Crystal record: Be15Hf6Ni8 (Fm-3m)

The starting structure is Materials Project mp-1212450.

VASP relaxed the atoms and the lattice in PBE, with PBE PAW potentials (Be, Ni_pv, Hf_pv), a 520 eV cutoff, Gaussian smearing of 0.1 eV and 4×4×4 k-points along the computed cell's own vectors. The spins are collinear and spin–orbit coupling is left out, so no moment has an orbital part. An atom's moment is the part within a sphere round it, so the atoms' moments needn't add up to the cell's.

Computing times, on virtual CPUs of a shared Intel Xeon server
Method | k-points | Work | Runs | Total CPU time
PBE (VASP) | 4×4×4 | 1 cell of 29 atoms, relaxed | 4 | 2.2 h
A total includes any relaxation, mostly from another method's geometry, and further runs for band edges, spin states, other properties or references, whose cells and meshes can differ.

The PBE formation energy is against the pure elements, each relaxed by the same method, and has no fitted corrections. In a test on known compounds, such values lay typically 0.05 eV per atom from measured enthalpies, and over 0.18 in one case of ten. It doesn't show whether the crystal is stable against other compounds.

The crystal is cubic (Fm-3m). Its 29-atom cell in JSON:
{"lattice_angstrom": [[0.0, 5.4751, 5.4751], [5.4751, 0.0, 5.4751], [5.4751, 5.4751, 0.0]], "species": ["Be", "Be", "Be", "Be", "Be", "Be", "Be", "Be", "Be", "Be", "Be", "Be", "Be", "Be", "Be", "Ni", "Ni", "Ni", "Ni", "Ni", "Ni", "Ni", "Ni", "Hf", "Hf", "Hf", "Hf", "Hf", "Hf"], "fractional": [[0.3233, 0.3233, 0.3233], [0.6767, 0.6767, 0.6767], [0.3233, 0.3233, 0.03], [0.3233, 0.03, 0.3233], [0.6767, 0.6767, 0.97], [0.6767, 0.97, 0.6767], [0.03, 0.3233, 0.3233], [0.97, 0.6767, 0.6767], [0.5, 0.0, 0.0], [0.0, 0.5, 0.5], [0.0, 0.5, 0.0], [0.5, 0.0, 0.5], [0.0, 0.0, 0.5], [0.5, 0.5, 0.0], [0.0, 0.0, 0.0], [0.124, 0.124, 0.124], [0.876, 0.876, 0.876], [0.124, 0.124, 0.628], [0.124, 0.628, 0.124], [0.876, 0.876, 0.372], [0.876, 0.372, 0.876], [0.628, 0.124, 0.124], [0.372, 0.876, 0.876], [0.7089, 0.2911, 0.2911], [0.2911, 0.7089, 0.7089], [0.2911, 0.7089, 0.2911], [0.7089, 0.2911, 0.7089], [0.2911, 0.2911, 0.7089], [0.7089, 0.7089, 0.2911]]}

Spin moments in μB, in the same order of atoms:
PBE: 0.00 0.00 0.00 0.00 0.00 0.00 0.00 0.00 0.00 0.00 0.00 0.00 0.00 0.00 0.00 0.00 0.00 0.00 0.00 0.00 0.00 0.00 0.00 0.00 0.00 0.00 0.00 0.00 0.00

Property | Method and value
Net spin moment of the 29-atom cell | PBE gives 0.00 μB
Formation energy | PBE gives −0.413 eV/atom
Volume | PBE gives 11.32 Å³ per atom

In PBE the state given has no atom with a moment of 0.1 μB or more, and no gap or one of under 0.1 eV. Its spins started with sizes of 1.5 μB on Ni. The crystal was first relaxed from a start with parallel spins, and two other patterns of signs were then tried at that geometry. Both ended with much the same moments as the first. An order that wasn't tried may lie lower. The relaxation kept the symmetry of the atoms and their starting spins. Any distortions of under 0.02 Å were then averaged out.